Relaxed structures: ScIn3AlN5

One point defect at a time was put into ScIn3AlN5: N vacancy (site 1 of 5); N vacancy (site 2 of 5); O interstitial. The perfect cell has 30 atoms. Its lattice was held, and the atoms relaxed.

A neutral N vacancy (site 1 of 5) in ScIn3AlN5 (R3m), 30-atom cell, relaxed in r2SCAN:
29
Lattice="5.1416 2.9685 0 5.1416 -2.9685 0 1.7139 -0.9895 -14.0835" pbc="T T T"
N 3.433 -1.975 -13.673
N 6.849 -1.975 -13.672
N 5.141 0.983 -13.673
In 6.856 -1.979 -11.435
In 5.142 0.991 -11.435
In 8.568 0.988 -11.435
N 3.429 0 -10.651
N 5.141 -2.967 -10.648
N 6.854 0 -10.648
In 5.142 -2.969 -8.485
In 3.428 0 -8.489
In 6.856 0 -8.485
N 1.715 -0.989 -7.679
N 5.141 -0.989 -7.679
N 8.57 -0.991 -7.679
In 5.143 -0.99 -5.543
In 8.569 -0.989 -5.543
In 6.855 1.979 -5.543
N 3.428 -1.976 -4.696
N 6.858 -1.981 -4.694
N 5.139 0.988 -4.696
Sc 6.842 -1.971 -2.664
Sc 5.159 1 -2.667
Sc 8.569 0.969 -2.667
N 5.141 -2.967 -1.99
N 6.854 0 -1.99
Al 5.141 -2.968 -0.095
Al 3.427 0 -0.066
Al 6.855 0 -0.095

A neutral N vacancy (site 1 of 5) in ScIn3AlN5 (R3m), 30-atom cell, relaxed in PBEsol:
29
Lattice="5.1286 2.961 0 5.1286 -2.961 0 1.7095 -0.987 -14.0391" pbc="T T T"
N 3.424 -1.971 -13.633
N 6.833 -1.971 -13.632
N 5.128 0.981 -13.633
In 6.838 -1.974 -11.402
In 5.129 0.988 -11.403
In 8.547 0.986 -11.403
N 5.128 -2.96 -10.613
N 3.42 0 -10.616
N 6.837 0 -10.613
In 5.129 -2.961 -8.457
In 3.419 0 -8.461
In 6.838 0 -8.457
N 1.711 -0.986 -7.651
N 5.128 -0.987 -7.651
N 8.548 -0.989 -7.651
In 5.13 -0.988 -5.52
In 8.547 -0.986 -5.52
In 6.837 1.974 -5.52
N 3.419 -1.971 -4.676
N 6.841 -1.976 -4.674
N 5.126 0.985 -4.676
Sc 6.822 -1.965 -2.655
Sc 5.148 0.999 -2.658
Sc 8.547 0.964 -2.658
N 5.128 -2.96 -1.997
N 6.837 0 -1.997
Al 5.128 -2.961 -0.093
Al 3.419 0 -0.076
Al 6.838 0 -0.093

A neutral N vacancy (site 2 of 5) in ScIn3AlN5 (R3m), 30-atom cell, relaxed in r2SCAN:
29
Lattice="5.1416 2.9685 0 5.1416 -2.9685 0 1.7139 -0.9895 -14.0835" pbc="T T T"
N 3.423 -1.976 -13.64
N 6.86 -1.976 -13.643
N 5.142 0.984 -13.643
In 3.426 -1.978 -11.432
In 6.857 -1.978 -11.436
In 5.142 0.987 -11.436
N 5.143 -2.969 -10.636
N 3.428 0.002 -10.631
N 6.854 -0.001 -10.631
In 5.145 -2.971 -8.473
In 3.428 0.005 -8.469
In 6.851 -0.002 -8.469
N 1.718 -0.992 -7.673
N 5.137 -0.993 -7.673
N 8.57 -0.984 -7.673
In 1.821 -1.051 -5.518
In 5.034 -1.052 -5.518
In 8.57 -0.865 -5.518
N 6.856 -1.979 -4.759
N 5.142 0.989 -4.759
Sc 3.428 -1.979 -2.725
Sc 6.856 -1.979 -2.676
Sc 5.142 0.989 -2.676
N 5.107 -2.949 -1.987
N 3.428 -0.04 -1.986
N 6.89 0.02 -1.986
Al 5.131 -2.962 -0.095
Al 3.427 -0.013 -0.095
Al 6.867 0.007 -0.095

A neutral N vacancy (site 2 of 5) in ScIn3AlN5 (R3m), 30-atom cell, relaxed in PBEsol:
29
Lattice="5.1286 2.961 0 5.1286 -2.961 0 1.7095 -0.987 -14.0391" pbc="T T T"
N 3.414 -1.971 -13.598
N 6.844 -1.971 -13.601
N 5.129 0.981 -13.601
In 3.417 -1.973 -11.396
In 6.84 -1.973 -11.401
In 5.129 0.985 -11.401
N 5.131 -2.962 -10.601
N 3.419 0.002 -10.595
N 6.836 -0.001 -10.595
In 5.132 -2.963 -8.442
In 3.419 0.005 -8.439
In 6.834 -0.002 -8.439
N 1.714 -0.99 -7.644
N 5.123 -0.991 -7.644
N 8.548 -0.981 -7.644
In 1.82 -1.051 -5.494
In 5.018 -1.051 -5.494
In 8.548 -0.859 -5.494
N 6.838 -1.974 -4.741
N 5.129 0.987 -4.741
Sc 3.419 -1.974 -2.728
Sc 6.838 -1.974 -2.668
Sc 5.129 0.987 -2.668
N 5.092 -2.94 -1.994
N 3.419 -0.043 -1.994
N 6.875 0.022 -1.994
Al 5.117 -2.954 -0.095
Al 3.419 -0.014 -0.095
Al 6.85 0.007 -0.095

A neutral O interstitial in ScIn3AlN5 (R3m), 30-atom cell, relaxed in r2SCAN:
31
Lattice="5.1416 2.9685 0 5.1416 -2.9685 0 1.7139 -0.9895 -14.0835" pbc="T T T"
O 7.512 -2.717 -13.728
N 8.711 0.87 -13.638
N 5.202 0.967 -13.622
N 6.819 -1.383 -13.45
In 3.455 -1.891 -11.467
In 5.185 1.079 -11.439
In 6.873 -1.825 -11.305
N 3.458 0.09 -10.654
N 5.161 -2.881 -10.637
N 6.895 0.16 -10.561
In 5.159 -2.947 -8.481
In 3.451 0.029 -8.492
In 6.88 0.057 -8.43
N 5.158 -0.968 -7.701
N 8.591 -0.967 -7.686
N 1.739 -0.933 -7.666
In 5.147 -1.044 -5.556
In 8.576 -1.028 -5.535
In 6.871 1.952 -5.52
N 5.152 0.935 -4.775
N 6.861 -2.009 -4.715
N 8.58 0.947 -4.718
Sc 5.139 0.822 -2.703
Sc 6.837 -2.098 -2.633
Sc 8.567 0.86 -2.632
N 10.274 -0.208 -2.015
N 3.41 -0.115 -1.962
N 6.858 -0.119 -1.952
Al 5.243 2.574 -0.163
Al 3.354 0.043 -0.095
Al 6.942 -0.047 -0.071

A neutral O interstitial in ScIn3AlN5 (R3m), 30-atom cell, relaxed in PBEsol:
31
Lattice="5.1286 2.961 0 5.1286 -2.961 0 1.7095 -0.987 -14.0391" pbc="T T T"
O 7.506 -2.713 -13.708
N 8.695 0.864 -13.592
N 5.195 0.96 -13.575
N 6.812 -1.404 -13.411
In 3.441 -1.88 -11.43
In 5.166 1.084 -11.4
In 6.848 -1.808 -11.264
N 5.142 -2.868 -10.599
N 3.442 0.096 -10.62
N 6.872 0.171 -10.523
In 5.142 -2.936 -8.45
In 3.438 0.033 -8.464
In 6.859 0.062 -8.397
N 5.141 -0.961 -7.674
N 8.565 -0.962 -7.657
N 1.732 -0.925 -7.636
In 5.133 -1.04 -5.535
In 8.552 -1.024 -5.512
In 6.853 1.951 -5.496
N 5.138 0.934 -4.758
N 6.842 -2 -4.691
N 8.557 0.946 -4.701
Sc 5.127 0.813 -2.697
Sc 6.82 -2.096 -2.62
Sc 8.548 0.855 -2.628
N 10.247 -0.215 -2.025
N 3.402 -0.121 -1.967
N 6.845 -0.119 -1.958
Al 5.234 2.548 -0.168
Al 3.35 0.039 -0.094
Al 6.94 -0.05 -0.073
